Relaxed structures: RuNiAl2

One point defect at a time was put into RuNiAl2: Ru vacancy; Al-on-Ru antisite; Ru-on-Ni antisite. The perfect cell has 32 atoms. Its lattice was held, and the atoms relaxed.

RuNiAl2 (Fm-3m), relaxed in r2SCAN+rVV10:
{"group": "Fm-3m", "cell": {"a": 5.834}, "sites": [["Al", "8c", 0.25, 0.25, 0.25], ["Ni", "4a", 0, 0, 0], ["Ru", "4b", 0, 0, 0.5]]}

A neutral Ru vacancy in RuNiAl2 (Fm-3m), 32-atom cell, relaxed in PBEsol:
{"group": "Fm-3m", "cell": {"a": 11.68}, "sites": [["Al", "32f", 0.1216, 0.1216, 0.3784], ["Al", "32f", 0.1248, 0.1248, 0.1248], ["Ni", "8c", 0.25, 0.25, 0.25], ["Ni", "24e", 0, 0, 0.2482], ["Ru", "4a", 0, 0, 0], ["Ru", "24d", 0, 0.25, 0.25]]}

A neutral Ru vacancy in RuNiAl2 (Fm-3m), 32-atom cell, relaxed in r2SCAN+rVV10:
{"group": "Fm-3m", "cell": {"a": 11.667}, "sites": [["Al", "32f", 0.1217, 0.1217, 0.3783], ["Al", "32f", 0.1247, 0.1247, 0.1247], ["Ni", "8c", 0.25, 0.25, 0.25], ["Ni", "24e", 0, 0, 0.2483], ["Ru", "4a", 0, 0, 0], ["Ru", "24d", 0, 0.25, 0.25]]}

A neutral Al-on-Ru antisite in RuNiAl2 (Fm-3m), 32-atom cell, relaxed in PBEsol:
{"group": "Fm-3m", "cell": {"a": 11.68}, "sites": [["Al", "4b", 0, 0, 0.5], ["Al", "32f", 0.1241, 0.1241, 0.1241], ["Al", "32f", 0.1285, 0.1285, 0.3715], ["Ni", "8c", 0.25, 0.25, 0.25], ["Ni", "24e", 0, 0, 0.2541], ["Ru", "4a", 0, 0, 0], ["Ru", "24d", 0, 0.25, 0.25]]}

A neutral Al-on-Ru antisite in RuNiAl2 (Fm-3m), 32-atom cell, relaxed in r2SCAN+rVV10:
{"group": "Fm-3m", "cell": {"a": 11.667}, "sites": [["Al", "4b", 0, 0, 0.5], ["Al", "32f", 0.1241, 0.1241, 0.1241], ["Al", "32f", 0.1282, 0.1282, 0.3718], ["Ni", "8c", 0.25, 0.25, 0.25], ["Ni", "24e", 0, 0, 0.2539], ["Ru", "4a", 0, 0, 0], ["Ru", "24d", 0, 0.25, 0.25]]}

A neutral Ru-on-Ni antisite in RuNiAl2 (Fm-3m), 32-atom cell, relaxed in PBEsol:
{"group": "Fm-3m", "cell": {"a": 11.68}, "sites": [["Al", "32f", 0.1245, 0.1245, 0.1245], ["Al", "32f", 0.125, 0.125, 0.375], ["Ni", "4b", 0, 0, 0.5], ["Ni", "24d", 0, 0.25, 0.25], ["Ru", "4a", 0, 0, 0], ["Ru", "8c", 0.25, 0.25, 0.25], ["Ru", "24e", 0, 0, 0.2535]]}

A neutral Ru-on-Ni antisite in RuNiAl2 (Fm-3m), 32-atom cell, relaxed in r2SCAN+rVV10:
{"group": "Fm-3m", "cell": {"a": 11.667}, "sites": [["Al", "32f", 0.1244, 0.1244, 0.1244], ["Al", "32f", 0.125, 0.125, 0.375], ["Ni", "4b", 0, 0, 0.5], ["Ni", "24d", 0, 0.25, 0.25], ["Ru", "4a", 0, 0, 0], ["Ru", "8c", 0.25, 0.25, 0.25], ["Ru", "24e", 0, 0, 0.2537]]}
